Computed properties of CoNi3In12 (Amm2)

This crystal was modelled from CoIn3 (P42/mnm) by replacing 75% of the Co by Ni in an ordered pattern.

Method
r2SCAN: meta-GGA DFT (VASP), gave the structure
PBEsol: plane-wave DFT (VASP), relaxed for itself
PET-OMat-S: machine-learned potential, relaxed for itself

Computing times, on virtual CPUs of a shared Intel Xeon server
Method | k-points | One run
r2SCAN (VASP) | 5×5×4 | not given
r2SCAN (GPAW) | 5×5×4 | 35 min on 8 CPUs
PBEsol (VASP) | 5×5×4 | not given
PET-OMat-S | n/a | under 1 s on 1 CPU
One run is the wall time to compute the 16-atom cell from scratch, at fixed geometry with those k-points, plus any analysis of its bands, orbitals and charges, which differs between methods.

The properties listed below are for a state with no moment on Co or Ni. The density of states is a broadened average over interpolated bands, and can be 20% or more from the value at the Fermi level itself. A review of the runs doubts the density of states, as the average over energy may be far from the value at the Fermi level itself, and can even change the other way.

Structure
The crystal is orthorhombic (Amm2). Its primitive cell in POSCAR format:
CoNi3In12
1.0
6.8262 -0.0247 0
-0.0247 6.8262 0
0 0 7.2023
Ni Co In
3 1 12
Direct
0.1508 0.1533 0
0.8467 0.8492 0
0.345 0.655 0.5
0.6511 0.3489 0.5
0.0143 0.5063 0
0.0022 0.4909 0.5
0.5091 0.9978 0.5
0.4937 0.9857 0
0.347 0.3423 0.2605
0.6577 0.653 0.7395
0.1498 0.8502 0.7526
0.8391 0.1609 0.2357
0.6577 0.653 0.2605
0.347 0.3423 0.7395
0.8391 0.1609 0.7643
0.1498 0.8502 0.2474

Stability
At 0 K, PET-OMat-S finds a vibration that is very soft or unstable.

Properties
Formation energy (eV/atom): r2SCAN gives −0.079, PBEsol gives −0.083, PET-OMat-S gives −0.053
Volume per atom (Å³): r2SCAN gives 20.97, PBEsol gives 20.49, PET-OMat-S gives 21.58
Density of states within 0.4 eV of E_F (states/eV per atom): r2SCAN gives 0.46, PBEsol gives 0.48

It has no band gap in r2SCAN.